Relaxed structures: CuInS2

In CuInS2, one In atom in 8 was replaced by Al, Cd or Pb. All runs used one cell of 32 atoms, in which the atoms and the lattice relaxed.

CuInS2 (I-42d), relaxed in PBE (VASP):
{"group": "I-42d", "cell": {"a": 5.581, "c": 11.225}, "sites": [["Cu", "4a", 0, 0, 0], ["In", "4b", 0, 0, 0.5], ["S", "8d", 0.2207, 0.75, 0.125]]}

Al substituting for In in CuInS2 (I-42d), 1 in 8, relaxed in PBE (VASP):
{"group": "I-4", "cell": {"a": 7.845, "c": 22.297}, "sites": [["Al", "2a", 0, 0, 0], ["Cu", "4e", 0, 0, 0.2538], ["Cu", "4f", 0, 0.5, 0.0004], ["Cu", "8g", 0.2442, 0.2452, 0.877], ["In", "2b", 0, 0, 0.5], ["In", "2c", 0, 0.5, 0.25], ["In", "2d", 0, 0.5, 0.75], ["In", "8g", 0.2451, 0.2467, 0.1234], ["S", "8g", 0.0129, 0.2461, 0.9433], ["S", "8g", 0.0145, 0.7603, 0.6845], ["S", "8g", 0.0153, 0.7679, 0.1886], ["S", "8g", 0.0154, 0.2649, 0.4374]]}

Cd substituting for In in CuInS2 (I-42d), 1 in 8, relaxed in PBE (VASP):
{"group": "I-4", "cell": {"a": 7.868, "c": 22.558}, "sites": [["Cd", "2a", 0, 0, 0], ["Cu", "4e", 0, 0, 0.2484], ["Cu", "4f", 0, 0.5, 0.501], ["Cu", "8g", 0.2476, 0.7495, 0.6253], ["In", "2b", 0, 0, 0.5], ["In", "2c", 0, 0.5, 0.25], ["In", "2d", 0, 0.5, 0.75], ["In", "8g", 0.2454, 0.7482, 0.8761], ["S", "8g", 0.0138, 0.767, 0.6886], ["S", "8g", 0.0142, 0.2651, 0.4374], ["S", "8g", 0.0146, 0.7636, 0.1868], ["S", "8g", 0.0173, 0.268, 0.9366]]}

Pb substituting for In in CuInS2 (I-42d), 1 in 8, relaxed in PBE (VASP):
{"group": "I-4", "cell": {"a": 7.925, "c": 22.631}, "sites": [["Cu", "4e", 0, 0, 0.2466], ["Cu", "4f", 0, 0.5, 0.0003], ["Cu", "8g", 0.2481, 0.7499, 0.6262], ["In", "2b", 0, 0, 0.5], ["In", "2c", 0, 0.5, 0.25], ["In", "2d", 0, 0.5, 0.75], ["In", "8g", 0.2434, 0.2479, 0.6265], ["Pb", "2a", 0, 0, 0], ["S", "8g", 0.0126, 0.7616, 0.1863], ["S", "8g", 0.0142, 0.2633, 0.4372], ["S", "8g", 0.0147, 0.2842, 0.9321], ["S", "8g", 0.0163, 0.769, 0.6906]]}
